Relaxed structures: NaTaN2

In NaTaN2, every Ta atom was replaced by Nb or Sb. Each began in the structure of NaTaN2, and the atoms and the lattice relaxed within its symmetry.

NaTaN2 (R-3m), relaxed in SCAN (GPAW):
{"group": "R-3m", "cell": {"a": 3.114, "c": 16.898}, "sites": [["N", "6c", 0, 0, 0.2691], ["Na", "3b", 0, 0, 0.5], ["Ta", "3a", 0, 0, 0]]}

NaNbN2 (R-3m), unstable to distortion according to a learned potential, relaxed in r2SCAN (VASP):
{"group": "R-3m", "cell": {"a": 3.125, "c": 16.85}, "sites": [["N", "6c", 0, 0, 0.2686], ["Na", "3b", 0, 0, 0.5], ["Nb", "3a", 0, 0, 0]]}

NaNbN2 (R-3m), unstable to distortion according to a learned potential, relaxed in SCAN (GPAW):
{"group": "R-3m", "cell": {"a": 3.118, "c": 16.882}, "sites": [["N", "6c", 0, 0, 0.269], ["Na", "3b", 0, 0, 0.5], ["Nb", "3a", 0, 0, 0]]}

NaSbN2 (R-3m), relaxed in r2SCAN (VASP):
{"group": "R-3m", "cell": {"a": 3.171, "c": 17.157}, "sites": [["N", "6c", 0, 0, 0.2677], ["Na", "3b", 0, 0, 0.5], ["Sb", "3a", 0, 0, 0]]}

NaSbN2 (R-3m), relaxed in SCAN (GPAW):
{"group": "R-3m", "cell": {"a": 3.167, "c": 17.19}, "sites": [["N", "6c", 0, 0, 0.2682], ["Na", "3b", 0, 0, 0.5], ["Sb", "3a", 0, 0, 0]]}
